Relaxed structures: RbMg4Sb3

One point defect at a time was put into RbMg4Sb3: Rb vacancy; Sb vacancy (8-fold site); Sb vacancy (4-fold site). The perfect cell has 32 atoms. Its lattice was held, and the atoms relaxed.

RbMg4Sb3 (R-3m), relaxed in r2SCAN+D3(BJ)-ATM (our DFT code):
{"group": "R-3m", "cell": {"a": 4.715, "c": 38.519}, "sites": [["Mg", "6c", 0, 0, 0.197], ["Mg", "6c", 0, 0, 0.4164], ["Rb", "3a", 0, 0, 0], ["Sb", "3b", 0, 0, 0.5], ["Sb", "6c", 0, 0, 0.2679]]}

RbMg4Sb3 (R-3m), relaxed in LDA (CP2K):
{"group": "R-3m", "cell": {"a": 4.699, "c": 37.957}, "sites": [["Mg", "6c", 0, 0, 0.198], ["Mg", "6c", 0, 0, 0.4148], ["Rb", "3a", 0, 0, 0], ["Sb", "3b", 0, 0, 0.5], ["Sb", "6c", 0, 0, 0.2699]]}

A neutral Rb vacancy in RbMg4Sb3 (R-3m), 32-atom cell, relaxed in r2SCAN (our DFT code):
{"group": "R-3m", "cell": {"a": 9.48, "c": 38.854}, "sites": [["Mg", "6c", 0, 0, 0.1967], ["Mg", "6c", 0, 0, 0.4181], ["Mg", "18h", 0.0003, 0.5001, 0.197], ["Mg", "18h", 0.0027, 0.5013, 0.584], ["Rb", "9e", 0, 0.5, 0], ["Sb", "3b", 0, 0, 0.5], ["Sb", "6c", 0, 0, 0.2674], ["Sb", "9d", 0, 0.5, 0.5], ["Sb", "18h", 0.0007, 0.5003, 0.2676]]}

A neutral Rb vacancy in RbMg4Sb3 (R-3m), 32-atom cell, relaxed in PBEsol (our DFT code):
{"group": "R-3m", "cell": {"a": 9.438, "c": 38.402}, "sites": [["Mg", "6c", 0, 0, 0.197], ["Mg", "6c", 0, 0, 0.4179], ["Mg", "18h", 0.0007, 0.5004, 0.1974], ["Mg", "18h", 0.0025, 0.5013, 0.5838], ["Rb", "9e", 0, 0.5, 0], ["Sb", "3b", 0, 0, 0.5], ["Sb", "6c", 0, 0, 0.2685], ["Sb", "9d", 0, 0.5, 0.5], ["Sb", "18h", 0.0002, 0.5001, 0.2689]]}

A neutral Rb vacancy in RbMg4Sb3 (R-3m), 32-atom cell, relaxed in r2SCAN+D3(BJ)-ATM (our DFT code):
{"group": "R-3m", "cell": {"a": 9.431, "c": 38.519}, "sites": [["Mg", "6c", 0, 0, 0.1967], ["Mg", "6c", 0, 0, 0.4179], ["Mg", "18h", 0.0004, 0.5002, 0.1971], ["Mg", "18h", 0.0026, 0.5013, 0.584], ["Rb", "9e", 0, 0.5, 0], ["Sb", "3b", 0, 0, 0.5], ["Sb", "6c", 0, 0, 0.2678], ["Sb", "9d", 0, 0.5, 0.5], ["Sb", "18h", 0.0003, 0.5001, 0.2682]]}

A neutral Rb vacancy in RbMg4Sb3 (R-3m), 32-atom cell, relaxed in LDA (CP2K):
{"group": "R-3m", "cell": {"a": 9.398, "c": 37.957}, "sites": [["Mg", "6c", 0, 0, 0.1979], ["Mg", "6c", 0, 0, 0.4158], ["Mg", "18h", 0.0008, 0.5004, 0.1982], ["Mg", "18h", 0.003, 0.5015, 0.5861], ["Rb", "9e", 0, 0.5, 0], ["Sb", "3b", 0, 0, 0.5], ["Sb", "6c", 0, 0, 0.27], ["Sb", "9d", 0, 0.5, 0.5], ["Sb", "18h", 0.0002, 0.5001, 0.2704]]}

A neutral Sb vacancy (8-fold site) in RbMg4Sb3 (R-3m), 32-atom cell, spin-polarized, relaxed in r2SCAN (our DFT code):
{"group": "R-3m", "cell": {"a": 9.48, "c": 38.854}, "sites": [["Mg", "6c", 0, 0, 0.0873], ["Mg", "6c", 0, 0, 0.3043], ["Mg", "18h", 0.0016, 0.5008, 0.9189], ["Mg", "18h", 0.0163, 0.5081, 0.6945], ["Rb", "3b", 0, 0, 0.5], ["Rb", "9d", 0, 0.5, 0.5], ["Sb", "6c", 0, 0, 0.2333], ["Sb", "9e", 0, 0.5, 0], ["Sb", "18h", 0.0012, 0.5006, 0.2343]]}

A neutral Sb vacancy (8-fold site) in RbMg4Sb3 (R-3m), 32-atom cell, spin-polarized, relaxed in PBEsol (our DFT code):
{"group": "R-3m", "cell": {"a": 9.438, "c": 38.402}, "sites": [["Mg", "6c", 0, 0, 0.0876], ["Mg", "6c", 0, 0, 0.3042], ["Mg", "18h", 0.0019, 0.5009, 0.919], ["Mg", "18h", 0.0191, 0.5096, 0.6947], ["Rb", "3b", 0, 0, 0.5], ["Rb", "9d", 0, 0.5, 0.5], ["Sb", "6c", 0, 0, 0.2323], ["Sb", "9e", 0, 0.5, 0], ["Sb", "18h", 0.0019, 0.501, 0.2333]]}

A neutral Sb vacancy (8-fold site) in RbMg4Sb3 (R-3m), 32-atom cell, spin-polarized, relaxed in r2SCAN+D3(BJ)-ATM (our DFT code):
{"group": "R-3m", "cell": {"a": 9.431, "c": 38.519}, "sites": [["Mg", "6c", 0, 0, 0.1957], ["Mg", "6c", 0, 0, 0.4127], ["Mg", "18h", 0.0016, 0.5008, 0.4189], ["Mg", "18h", 0.0175, 0.5087, 0.1946], ["Rb", "3a", 0, 0, 0], ["Rb", "9e", 0, 0.5, 0], ["Sb", "6c", 0, 0, 0.2671], ["Sb", "9d", 0, 0.5, 0.5], ["Sb", "18h", 0.0013, 0.5007, 0.7339]]}

A neutral Sb vacancy (8-fold site) in RbMg4Sb3 (R-3m), 32-atom cell, spin-polarized, relaxed in LDA (CP2K):
{"group": "R-3m", "cell": {"a": 9.398, "c": 37.957}, "sites": [["Mg", "6c", 0, 0, 0.1957], ["Mg", "6c", 0, 0, 0.4101], ["Mg", "18h", 0.0025, 0.5012, 0.4178], ["Mg", "18h", 0.0233, 0.5116, 0.1949], ["Rb", "3a", 0, 0, 0], ["Rb", "9e", 0, 0.5, 0], ["Sb", "6c", 0, 0, 0.2685], ["Sb", "9d", 0, 0.5, 0.5], ["Sb", "18h", 0.0022, 0.5011, 0.7324]]}

A neutral Sb vacancy (4-fold site) in RbMg4Sb3 (R-3m), 32-atom cell, relaxed in r2SCAN (our DFT code):
{"group": "R3m", "cell": {"a": 9.48, "c": 38.854}, "sites": [["Mg", "3a", 0, 0, 0.1957], ["Mg", "3a", 0, 0, 0.4196], ["Mg", "3a", 0, 0, 0.5821], ["Mg", "3a", 0, 0, 0.7933], ["Mg", "9b", 0.0002, 0.5001, 0.583], ["Mg", "9b", 0.1679, 0.3358, 0.1389], ["Mg", "9b", 0.1684, 0.3367, 0.5289], ["Mg", "9b", 0.1733, 0.3465, 0.7546], ["Rb", "3a", 0, 0, 0.9998], ["Rb", "9b", 0.0046, 0.5023, 0.9989], ["Sb", "3a", 0, 0, 0.267], ["Sb", "3a", 0, 0, 0.5005], ["Sb", "9b", 0.0004, 0.5002, 0.2668], ["Sb", "9b", 0.002, 0.501, 0.4993], ["Sb", "9b", 0.1679, 0.3359, 0.0666]]}

A neutral Sb vacancy (4-fold site) in RbMg4Sb3 (R-3m), 32-atom cell, relaxed in PBEsol (our DFT code):
{"group": "R3m", "cell": {"a": 9.438, "c": 38.402}, "sites": [["Mg", "3a", 0, 0, 0.1946], ["Mg", "3a", 0, 0, 0.4202], ["Mg", "3a", 0, 0, 0.5822], ["Mg", "3a", 0, 0, 0.7956], ["Mg", "9b", 0.0009, 0.5005, 0.5826], ["Mg", "9b", 0.1679, 0.3358, 0.5291], ["Mg", "9b", 0.168, 0.3359, 0.139], ["Mg", "9b", 0.1739, 0.3477, 0.7547], ["Rb", "3a", 0, 0, 0.9996], ["Rb", "9b", 0.0067, 0.5033, 0.9981], ["Sb", "3a", 0, 0, 0.2668], ["Sb", "3a", 0, 0, 0.5007], ["Sb", "9b", 0.0003, 0.5002, 0.2679], ["Sb", "9b", 0.0037, 0.5019, 0.4993], ["Sb", "9b", 0.1684, 0.3369, 0.0657]]}

A neutral Sb vacancy (4-fold site) in RbMg4Sb3 (R-3m), 32-atom cell, relaxed in r2SCAN+D3(BJ)-ATM (our DFT code):
{"group": "R3m", "cell": {"a": 9.431, "c": 38.519}, "sites": [["Mg", "3a", 0, 0, 0.1957], ["Mg", "3a", 0, 0, 0.4194], ["Mg", "3a", 0, 0, 0.5821], ["Mg", "3a", 0, 0, 0.7936], ["Mg", "9b", 0.0002, 0.5001, 0.583], ["Mg", "9b", 0.1676, 0.3352, 0.1387], ["Mg", "9b", 0.1683, 0.3365, 0.529], ["Mg", "9b", 0.1722, 0.3443, 0.7542], ["Rb", "3a", 0, 0, 0.9997], ["Rb", "9b", 0.003, 0.5015, 0.9992], ["Sb", "3a", 0, 0, 0.2674], ["Sb", "3a", 0, 0, 0.5004], ["Sb", "9b", 0.0005, 0.5002, 0.2673], ["Sb", "9b", 0.0024, 0.5012, 0.4993], ["Sb", "9b", 0.1678, 0.3357, 0.0661]]}

A neutral Sb vacancy (4-fold site) in RbMg4Sb3 (R-3m), 32-atom cell, relaxed in LDA (CP2K):
{"group": "R3m", "cell": {"a": 9.398, "c": 37.957}, "sites": [["Mg", "3a", 0, 0, 0.2092], ["Mg", "3a", 0, 0, 0.4165], ["Mg", "3a", 0, 0, 0.5825], ["Mg", "3a", 0, 0, 0.8025], ["Mg", "9b", 0.0007, 0.5003, 0.4145], ["Mg", "9b", 0.001, 0.5005, 0.1962], ["Mg", "9b", 0.0063, 0.5031, 0.8034], ["Mg", "9b", 0.0065, 0.5033, 0.5817], ["Rb", "3a", 0, 0, 0.0001], ["Rb", "9b", 0.1673, 0.3345, 0.3337], ["Sb", "3a", 0, 0, 0.4996], ["Sb", "3a", 0, 0, 0.7295], ["Sb", "9b", 0.0021, 0.501, 0.2694], ["Sb", "9b", 0.1671, 0.3343, 0.0641], ["Sb", "9b", 0.1672, 0.3344, 0.8341]]}
